Relaxed structures: CsBrF6

In CsBrF6, every Cs atom was replaced by Li, Na, K or Rb. Each began in the structure of CsBrF6, and the atoms and the lattice relaxed within its symmetry.

LiBrF6 (R-3m), unstable to distortion according to a learned potential, relaxed in PBEsol (VASP) (doubtful):
{"group": "R-3m", "cell": {"a": 5.312, "c": 14.885}, "sites": [["Br", "3b", 0, 0, 0.5], ["F", "18h", 0.0043, 0.5021, 0.0917], ["Li", "3a", 0, 0, 0]]}

LiBrF6 (R-3m), unstable to distortion according to a learned potential, relaxed in LDA (GPAW):
{"group": "R-3m", "cell": {"a": 5.151, "c": 14.442}, "sites": [["Br", "3b", 0, 0, 0.5], ["F", "18h", 0.0039, 0.502, 0.9106], ["Li", "3a", 0, 0, 0]]}

LiBrF6 (R-3m), unstable to distortion according to a learned potential, relaxed in r2SCAN (VASP):
{"group": "R-3m", "cell": {"a": 5.278, "c": 14.79}, "sites": [["Br", "3b", 0, 0, 0.5], ["F", "18h", 0.0028, 0.5014, 0.0914], ["Li", "3a", 0, 0, 0]]}

NaBrF6 (R-3m), unstable to distortion according to a learned potential, relaxed in PBEsol (VASP) (doubtful):
{"group": "R-3m", "cell": {"a": 5.36, "c": 14.975}, "sites": [["Br", "3b", 0, 0, 0.5], ["F", "18h", 0.0063, 0.5032, 0.0925], ["Na", "3a", 0, 0, 0]]}

NaBrF6 (R-3m), unstable to distortion according to a learned potential, relaxed in LDA (GPAW):
{"group": "R-3m", "cell": {"a": 5.175, "c": 14.482}, "sites": [["Br", "3b", 0, 0, 0.5], ["F", "18h", 0.0032, 0.5016, 0.9102], ["Na", "3a", 0, 0, 0]]}

NaBrF6 (R-3m), unstable to distortion according to a learned potential, relaxed in r2SCAN (VASP):
{"group": "R-3m", "cell": {"a": 5.306, "c": 14.833}, "sites": [["Br", "3b", 0, 0, 0.5], ["F", "18h", 0.004, 0.502, 0.0918], ["Na", "3a", 0, 0, 0]]}

KBrF6 (R-3m), unstable to distortion according to a learned potential, relaxed in PBEsol (VASP):
{"group": "R-3m", "cell": {"a": 5.483, "c": 15.203}, "sites": [["Br", "3b", 0, 0, 0.5], ["F", "18h", 0.0119, 0.5059, 0.0942], ["K", "3a", 0, 0, 0]]}

KBrF6 (R-3m), unstable to distortion according to a learned potential, relaxed in LDA (GPAW):
{"group": "R-3m", "cell": {"a": 5.254, "c": 14.589}, "sites": [["Br", "3b", 0, 0, 0.5], ["F", "18h", 0.0003, 0.5001, 0.9088], ["K", "3a", 0, 0, 0]]}

KBrF6 (R-3m), unstable to distortion according to a learned potential, relaxed in r2SCAN (VASP):
{"group": "R-3m", "cell": {"a": 5.419, "c": 15.01}, "sites": [["Br", "3b", 0, 0, 0.5], ["F", "18h", 0.0086, 0.5043, 0.0934], ["K", "3a", 0, 0, 0]]}

RbBrF6 (R-3m), unstable to distortion according to a learned potential, relaxed in PBEsol (VASP) (doubtful):
{"group": "R-3m", "cell": {"a": 5.582, "c": 15.387}, "sites": [["Br", "3b", 0, 0, 0.5], ["F", "18h", 0.0165, 0.5083, 0.0954], ["Rb", "3a", 0, 0, 0]]}

RbBrF6 (R-3m), unstable to distortion according to a learned potential, relaxed in LDA (GPAW):
{"group": "R-3m", "cell": {"a": 5.345, "c": 14.736}, "sites": [["Br", "3b", 0, 0, 0.5], ["F", "18h", 0.0035, 0.5018, 0.0926], ["Rb", "3a", 0, 0, 0]]}

RbBrF6 (R-3m), unstable to distortion according to a learned potential, relaxed in r2SCAN (VASP):
{"group": "R-3m", "cell": {"a": 5.527, "c": 15.19}, "sites": [["Br", "3b", 0, 0, 0.5], ["F", "18h", 0.0135, 0.5068, 0.0947], ["Rb", "3a", 0, 0, 0]]}

RbBrF6 (R-3m), held on the lattice of CsBrF6, relaxed in PBEsol (VASP) (doubtful):
{"group": "R-3m", "cell": {"a": 5.763, "c": 15.706}, "sites": [["Br", "3b", 0, 0, 0.5], ["F", "18h", 0.026, 0.513, 0.0967], ["Rb", "3a", 0, 0, 0]]}

RbBrF6 (R-3m), held on the lattice of CsBrF6, relaxed in LDA (GPAW):
{"group": "R-3m", "cell": {"a": 5.514, "c": 15.037}, "sites": [["Br", "3b", 0, 0, 0.5], ["F", "18h", 0.0131, 0.5066, 0.0938], ["Rb", "3a", 0, 0, 0]]}

RbBrF6 (R-3m), held on the lattice of CsBrF6, relaxed in r2SCAN (VASP):
{"group": "R-3m", "cell": {"a": 5.735, "c": 15.521}, "sites": [["Br", "3b", 0, 0, 0.5], ["F", "18h", 0.0245, 0.5123, 0.0961], ["Rb", "3a", 0, 0, 0]]}
